Computed properties of Si8Ge7C (F-43m)

Si8Ge7C was derived from SiC (F-43m) by replacing 87.5% of the C by Ge in an ordered pattern.

How was it computed?
PBEsol: plane-wave DFT (Quantum ESPRESSO), gave the structure
MACE-MPA-0: machine-learned potential, relaxed for itself

Computing times, on virtual CPUs of a shared server
Method | k-points | One run
PBEsol (Quantum ESPRESSO) | 7×7×7 | 2.1 min on 8 CPUs
MACE-MPA-0 | n/a | under 1 s on 1 CPU
One run is the wall time to compute the 16-atom cell from scratch, at fixed geometry with those k-points, plus any analysis of its bands, orbitals and charges, which differs between methods.

The density of states is a broadened average over interpolated bands, and can be 20% or more from the value at the Fermi level itself. The formation energy's elemental references include diamond-cubic C.

Where are the atoms?
The crystal is cubic (F-43m). Its primitive cell in fractional coordinates:
a, b, c = 7.625, 7.625, 7.625 Å; α, β, γ = 60°, 60°, 60°
Ge 0 0 0
Ge 0.0013 0.0013 0.4987
Ge 0.0013 0.4987 0.0013
Ge 0.0013 0.4987 0.4987
Ge 0.4987 0.0013 0.0013
Ge 0.4987 0.0013 0.4987
Ge 0.4987 0.4987 0.0013
C 0.5 0.5 0.5
Si 0.3893 0.3893 0.3893
Si 0.3893 0.3893 0.832
Si 0.3893 0.832 0.3893
Si 0.3769 0.8744 0.8744
Si 0.832 0.3893 0.3893
Si 0.8744 0.3769 0.8744
Si 0.8744 0.8744 0.3769
Si 0.8744 0.8744 0.8744

What does the calculation predict?
Formation energy (eV/atom): PBEsol gives 0.143, MACE-MPA-0 gives 0.138
Volume per atom (Å³): PBEsol gives 19.59, MACE-MPA-0 gives 20.28
Bulk modulus (GPa): MACE-MPA-0 gives 68
Density of states within 0.4 eV of E_F (states/eV per atom): PBEsol gives 0.10

It has no band gap in PBEsol, and the states at the Fermi level are mainly Ge p and Si p.

What is known of its stability?
At 0 K, MACE-MPA-0 finds no imaginary vibration at the zone centre. In PBEsol it is unstable against its elements.